Relaxed structures: Li2ZnSnSe4

Biaxial strain was applied to Li2ZnSnSe4 in the (001) plane. Positive strain is tensile. The atoms and the rest of the lattice relaxed, so that the only stress is the imposed one.

Li2ZnSnSe4 (I-4), -1% biaxial strain in the (001) plane, relaxed in PBE (GPAW):
{"group": "I-4", "cell": {"a": 5.924, "c": 11.54}, "sites": [["Li", "2a", 0, 0, 0], ["Li", "2c", 0, 0.5, 0.25], ["Se", "8g", 0.2449, 0.7453, 0.6295], ["Sn", "2b", 0, 0, 0.5], ["Zn", "2d", 0, 0.5, 0.75]]}

Li2ZnSnSe4 (I-4), +1% biaxial strain in the (001) plane, relaxed in PBE (GPAW):
{"group": "I-4", "cell": {"a": 6.044, "c": 11.266}, "sites": [["Li", "2a", 0, 0, 0], ["Li", "2c", 0, 0.5, 0.25], ["Se", "8g", 0.2416, 0.7464, 0.6301], ["Sn", "2b", 0, 0, 0.5], ["Zn", "2d", 0, 0.5, 0.75]]}

Li2ZnSnSe4 (I-4), +2% biaxial strain in the (001) plane, relaxed in PBE (GPAW):
{"group": "I-4", "cell": {"a": 6.104, "c": 11.125}, "sites": [["Li", "2a", 0, 0, 0], ["Li", "2c", 0, 0.5, 0.25], ["Se", "8g", 0.2399, 0.7469, 0.6304], ["Sn", "2b", 0, 0, 0.5], ["Zn", "2d", 0, 0.5, 0.75]]}

Li2ZnSnSe4 (I-4), +2% biaxial strain in the (001) plane, other dimensions held, relaxed in PBE (GPAW):
{"group": "I-4", "cell": {"a": 6.104, "c": 11.405}, "sites": [["Li", "2a", 0, 0, 0], ["Li", "2c", 0, 0.5, 0.25], ["Se", "8g", 0.238, 0.747, 0.6298], ["Sn", "2b", 0, 0, 0.5], ["Zn", "2d", 0, 0.5, 0.75]]}
